Relaxed structures: HfFe2Ge

Films of HfFe2Ge with (110) faces were cut to different thicknesses. Each has the bulk's composition, and bare surfaces. Indices refer to the conventional cell of the ordered crystal (Fm-3m). The in-plane lattice was held at the bulk's, and all atoms relaxed.

The (110) surface of HfFe2Ge (Fm-3m), 4.2 Å film, spin-polarized, relaxed in PBEsol:
8
Lattice="4.1778 0 0 0 5.9083 0 0 0 15.0889" pbc="T T F"
Hf 2.089 2.954 6.293
Ge 2.089 0 6.488
Fe 0 1.267 6.7
Fe 0 4.641 6.7
Fe 2.089 1.687 8.389
Fe 2.089 4.221 8.389
Ge 0 2.954 8.601
Hf 0 0 8.796

The (110) surface of HfFe2Ge (Fm-3m), 4.2 Å film, spin-polarized, relaxed in r2SCAN (doubtful):
8
Lattice="4.1954 0 0 0 5.9332 0 0 0 15.0889" pbc="T T F"
Ge 2.098 0 6.13
Hf 2.098 2.967 6.088
Fe 0 1.253 6.837
Fe 0 4.68 6.837
Fe 2.098 1.714 8.252
Fe 2.098 4.22 8.252
Hf 0 0 9.001
Ge 0 2.967 8.959

The (110) surface of HfFe2Ge (Fm-3m), 8.4 Å film, spin-polarized, relaxed in PBEsol:
16
Lattice="4.1778 0 0 0 5.9083 0 0 0 19.2666" pbc="T T F"
Ge 2.089 0 6.434
Hf 2.089 2.954 6.357
Fe 0 1.34 6.608
Fe 0 4.568 6.608
Fe 2.089 1.52 8.504
Ge 0 2.954 8.516
Fe 2.089 4.388 8.504
Hf 0 0 8.671
Hf 2.089 2.954 10.596
Ge 2.089 0 10.751
Fe 0 1.434 10.762
Fe 0 4.474 10.762
Fe 2.089 1.614 12.659
Fe 2.089 4.294 12.659
Ge 0 2.954 12.832
Hf 0 0 12.91

The (110) surface of HfFe2Ge (Fm-3m), 8.4 Å film, spin-polarized, relaxed in r2SCAN (doubtful):
16
Lattice="4.1954 0 0 0 5.9332 0 0 0 19.2666" pbc="T T F"
Hf 2.098 2.967 6.054
Ge 2.098 0 6.318
Fe 0 1.409 6.348
Fe 0 4.525 6.348
Fe 2.098 1.705 8.361
Fe 2.098 4.229 8.361
Hf 0 0 8.541
Ge 0 2.967 8.603
Ge 2.098 0 10.663
Hf 2.098 2.967 10.725
Fe 0 1.262 10.905
Fe 0 4.671 10.905
Fe 2.098 1.558 12.919
Ge 0 2.967 12.948
Fe 2.098 4.375 12.919
Hf 0 0 13.213

The (110) surface of HfFe2Ge (Fm-3m), 12.5 Å film, spin-polarized, relaxed in PBEsol:
24
Lattice="4.1778 0 0 0 5.9083 0 0 0 23.4443" pbc="T T F"
Ge 2.089 0 6.437
Hf 2.089 2.954 6.374
Fe 0 1.346 6.602
Fe 0 4.563 6.602
Fe 2.089 1.523 8.537
Ge 0 2.954 8.527
Fe 2.089 4.386 8.537
Hf 0 0 8.641
Ge 2.089 0 10.68
Fe 0 1.484 10.7
Hf 2.089 2.954 10.653
Fe 0 4.424 10.7
Fe 2.089 1.47 12.745
Fe 2.089 4.438 12.745
Hf 0 0 12.792
Ge 0 2.954 12.764
Hf 2.089 2.954 14.803
Ge 2.089 0 14.917
Fe 0 1.431 14.908
Fe 0 4.477 14.908
Fe 2.089 1.608 16.842
Fe 2.089 4.3 16.842
Ge 0 2.954 17.007
Hf 0 0 17.071

The (110) surface of HfFe2Ge (Fm-3m), 12.5 Å film, spin-polarized, relaxed in r2SCAN (doubtful):
24
Lattice="4.1954 0 0 0 5.9332 0 0 0 23.4443" pbc="T T F"
Hf 2.098 2.967 5.868
Ge 2.098 0 6.132
Fe 0 1.424 6.136
Fe 0 4.509 6.136
Fe 2.098 1.698 8.173
Fe 2.098 4.235 8.173
Hf 0 0 8.324
Ge 0 2.967 8.427
Hf 2.098 2.967 10.534
Ge 2.098 0 10.594
Fe 0 1.308 10.622
Fe 0 4.626 10.622
Fe 2.098 1.659 12.822
Fe 2.098 4.274 12.822
Hf 0 0 12.91
Ge 0 2.967 12.851
Ge 2.098 0 15.018
Hf 2.098 2.967 15.121
Fe 0 1.269 15.271
Fe 0 4.665 15.271
Fe 2.098 1.542 17.309
Ge 0 2.967 17.312
Fe 2.098 4.391 17.309
Hf 0 0 17.577

The (110) surface of HfFe2Ge (Fm-3m), 16.7 Å film, spin-polarized, relaxed in PBEsol:
32
Lattice="4.1778 0 0 0 5.9083 0 0 0 27.6221" pbc="T T F"
Ge 2.089 0 6.437
Hf 2.089 2.954 6.374
Fe 0 1.346 6.601
Fe 0 4.562 6.601
Fe 2.089 1.523 8.539
Ge 0 2.954 8.526
Fe 2.089 4.386 8.539
Hf 0 0 8.639
Ge 2.089 0 10.68
Fe 0 1.487 10.697
Hf 2.089 2.954 10.655
Fe 0 4.421 10.697
Hf 0 0 12.77
Fe 2.089 1.479 12.762
Ge 0 2.954 12.768
Fe 2.089 4.43 12.762
Ge 2.089 0 14.854
Fe 0 1.475 14.86
Hf 2.089 2.954 14.852
Fe 0 4.433 14.86
Fe 2.089 1.467 16.926
Ge 0 2.954 16.942
Fe 2.089 4.441 16.926
Hf 0 0 16.968
Hf 2.089 2.954 18.983
Ge 2.089 0 19.096
Fe 0 1.431 19.083
Fe 0 4.477 19.083
Fe 2.089 1.608 21.021
Fe 2.089 4.3 21.021
Hf 0 0 21.248
Ge 0 2.954 21.185
